Relaxed structures: SnSe2

Sheets with different numbers of (0001) layers were taken from layered SnSe2, stacked as in the bulk. Each sheet stands free in vacuum, and its atoms and in-plane lattice relaxed.

A sheet of SnSe2 (P63mc), 1 layer, relaxed in PBE+D3(BJ) (VASP):
3
Lattice="3.8264 0 0 -1.9132 3.3138 0 0 0 16.1962" pbc="T T F"
Se 0 0 6.498
Sn 1.913 1.105 8.099
Se 0 2.209 9.7

A sheet of SnSe2 (P63mc), 2 layers, relaxed in PBE+D3(BJ) (VASP):
6
Lattice="3.8333 0 0 -1.9166 3.3197 0 0 0 22.2054" pbc="T T F"
Se 0 0 6.497
Sn 1.917 1.107 8.096
Se 0 2.213 9.697
Se 0 0 12.51
Sn 0 2.213 14.114
Se 1.917 1.107 15.709

A sheet of SnSe2 (P63mc), 3 layers, relaxed in PBE+D3(BJ) (VASP):
9
Lattice="3.8337 0 0 -1.9169 3.3201 0 0 0 28.2146" pbc="T T F"
Se 0 0 6.472
Sn 1.917 1.107 8.072
Se 0 2.213 9.672
Se 0 0 12.51
Sn 0 2.213 14.113
Se 1.917 1.107 15.711
Se 0 0 18.542
Sn 1.917 1.107 20.145
Se 0 2.213 21.74
